Relaxed structures: Zr5HfCN5

In Zr5HfCN5, one N atom in 15 (site 1 of 5) was replaced by O or S. All runs used one cell of 36 atoms, in which the atoms and the lattice relaxed.

O substituting for N (site 1 of 5) in Zr5HfCN5 (P3m1), 1 in 15, relaxed in PBEsol (Quantum ESPRESSO):
{"group": "P31m", "cell": {"a": 5.593, "c": 15.791}, "sites": [["C", "1a", 0, 0, 0.4188], ["C", "2b", "1/3", "2/3", 0.4188], ["Hf", "3c", 0, 0.6668, 0.4998], ["N", "2b", "1/3", "2/3", 0.9164], ["N", "3c", 0, 0.3316, 0.0822], ["N", "3c", 0, 0.3324, 0.5842], ["N", "3c", 0, 0.6677, 0.2474], ["N", "3c", 0, 0.6685, 0.7508], ["O", "1a", 0, 0, 0.9165], ["Zr", "1a", 0, 0, 0.1639], ["Zr", "1a", 0, 0, 0.6696], ["Zr", "2b", "1/3", "2/3", 0.1656], ["Zr", "2b", "1/3", "2/3", 0.6681], ["Zr", "3c", 0, 0.3332, 0.334], ["Zr", "3c", 0, 0.3442, 0.8312], ["Zr", "3c", 0, 0.6555, 0.0015]]}

S substituting for N (site 1 of 5) in Zr5HfCN5 (P3m1), 1 in 15, relaxed in PBEsol (Quantum ESPRESSO):
{"group": "P31m", "cell": {"a": 5.634, "c": 15.948}, "sites": [["C", "1a", 0, 0, 0.4188], ["C", "2b", "1/3", "2/3", 0.4188], ["Hf", "3c", 0, 0.6669, 0.4985], ["N", "2b", "1/3", "2/3", 0.9163], ["N", "3c", 0, 0.3265, 0.0877], ["N", "3c", 0, 0.3335, 0.582], ["N", "3c", 0, 0.6664, 0.2498], ["N", "3c", 0, 0.6738, 0.7453], ["S", "1a", 0, 0, 0.9165], ["Zr", "1a", 0, 0, 0.1666], ["Zr", "1a", 0, 0, 0.6668], ["Zr", "2b", "1/3", "2/3", 0.1694], ["Zr", "2b", "1/3", "2/3", 0.6644], ["Zr", "3c", 0, 0.3331, 0.3353], ["Zr", "3c", 0, 0.3592, 0.8254], ["Zr", "3c", 0, 0.6402, 0.0073]]}
